Relaxed structures: Nb3Rh

In Nb3Rh, every Rh atom was replaced by Cu or Ru. Each began in the structure of Nb3Rh, and the atoms and the lattice relaxed within its symmetry.

Nb3Rh (Pm-3n), relaxed in AM05 (VASP):
{"group": "Pm-3n", "cell": {"a": 5.099}, "sites": [["Nb", "6c", 0, 0.5, 0.25], ["Rh", "2a", 0, 0, 0]]}

Nb3Rh (Pm-3n), relaxed in MS2 (VASP):
{"group": "Pm-3n", "cell": {"a": 5.128}, "sites": [["Nb", "6c", 0, 0.5, 0.25], ["Rh", "2a", 0, 0, 0]]}

Nb3Cu (Pm-3n), relaxed in AM05 (VASP):
{"group": "Pm-3n", "cell": {"a": 5.053}, "sites": [["Cu", "2a", 0, 0, 0], ["Nb", "6c", 0, 0.5, 0.25]]}

Nb3Cu (Pm-3n), relaxed in MS2 (VASP):
{"group": "Pm-3n", "cell": {"a": 5.075}, "sites": [["Cu", "2a", 0, 0, 0], ["Nb", "6c", 0, 0.5, 0.25]]}

Nb3Ru (Pm-3n), relaxed in AM05 (VASP):
{"group": "Pm-3n", "cell": {"a": 5.094}, "sites": [["Nb", "6c", 0, 0.5, 0.25], ["Ru", "2a", 0, 0, 0]]}

Nb3Ru (Pm-3n), relaxed in mBEEF (VASP):
{"group": "Pm-3n", "cell": {"a": 5.104}, "sites": [["Nb", "6c", 0, 0.5, 0.25], ["Ru", "2a", 0, 0, 0]]}

Nb3Ru (Pm-3n), relaxed in MS2 (VASP):
{"group": "Pm-3n", "cell": {"a": 5.122}, "sites": [["Nb", "6c", 0, 0.5, 0.25], ["Ru", "2a", 0, 0, 0]]}

Nb3Ru (Pm-3n), relaxed in optB88-vdW (SIESTA):
{"group": "Pm-3n", "cell": {"a": 5.16}, "sites": [["Nb", "6c", 0, 0.5, 0.25], ["Ru", "2a", 0, 0, 0]]}
